Relaxed structures: Ag

Films of Ag with (0001) faces were cut to different thicknesses. Each has the bulk's composition, and bare surfaces. The in-plane lattice was held at the bulk's, and all atoms relaxed.

Ag (R-3m), relaxed in r2SCAN+D4 (VASP):
{"group": "R-3m", "cell": {"a": 2.873, "c": 21.49}, "sites": [["Ag", "3a", 0, 0, 0], ["Ag", "6c", 0, 0, 0.2223]]}

The (0001) surface of Ag (R-3m), 4.7 Å film, relaxed in r2SCAN (VASP):
2
Lattice="2.8872 0 0 -1.4436 2.5004 0 0 0 15.3643" pbc="T T F"
Ag 0 0 6.505
Ag 0 1.667 8.859

The (0001) surface of Ag (R-3m), 4.7 Å film, relaxed in PBEsol (VASP):
2
Lattice="2.8502 0 0 -1.4251 2.4684 0 0 0 15.3643" pbc="T T F"
Ag 0 0 6.526
Ag 0 1.646 8.839

The (0001) surface of Ag (R-3m), 7.1 Å film, relaxed in r2SCAN (VASP):
3
Lattice="2.8872 0 0 -1.4436 2.5004 0 0 0 17.7285" pbc="T T F"
Ag 0 0 6.5
Ag 0 1.667 8.864
Ag 1.444 0.833 11.229

The (0001) surface of Ag (R-3m), 7.1 Å film, relaxed in PBEsol (VASP):
3
Lattice="2.8502 0 0 -1.4251 2.4684 0 0 0 17.7285" pbc="T T F"
Ag 0 0 6.533
Ag 0 1.646 8.864
Ag 1.425 0.823 11.196

The (0001) surface of Ag (R-3m), 14.2 Å film, relaxed in r2SCAN (VASP):
6
Lattice="2.8872 0 0 -1.4436 2.5004 0 0 0 24.8264" pbc="T T F"
Ag 0 0 6.455
Ag 0 1.667 8.83
Ag 1.444 0.833 11.212
Ag 0 1.667 13.615
Ag 1.444 0.833 15.996
Ag 0 0 18.371

The (0001) surface of Ag (R-3m), 21.3 Å film, relaxed in r2SCAN (VASP):
9
Lattice="2.8872 0 0 -1.4436 2.5004 0 0 0 31.9242" pbc="T T F"
Ag 0 0 6.412
Ag 0 1.667 8.783
Ag 1.444 0.833 11.169
Ag 0 1.667 13.568
Ag 1.444 0.833 15.962
Ag 0 0 18.356
Ag 1.444 0.833 20.755
Ag 0 0 23.141
Ag 0 1.667 25.513

The (0001) surface of Ag (R-3m), 21.3 Å film, relaxed in PBEsol (VASP):
9
Lattice="2.8502 0 0 -1.4251 2.4684 0 0 0 31.9242" pbc="T T F"
Ag 0 0 6.538
Ag 0 1.646 8.877
Ag 1.425 0.823 11.231
Ag 0 1.646 13.6
Ag 1.425 0.823 15.962
Ag 0 0 18.324
Ag 1.425 0.823 20.693
Ag 0 0 23.047
Ag 0 1.646 25.386

The (0001) surface of Ag (R-3m), 21.3 Å film, relaxed in r2SCAN+D4 (VASP):
9
Lattice="2.8727 0 0 -1.4364 2.4879 0 0 0 31.9242" pbc="T T F"
Ag 0 0 6.448
Ag 0 1.659 8.816
Ag 1.436 0.829 11.19
Ag 0 1.659 13.578
Ag 1.436 0.829 15.962
Ag 0 0 18.347
Ag 1.436 0.829 20.734
Ag 0 0 23.108
Ag 0 1.659 25.476
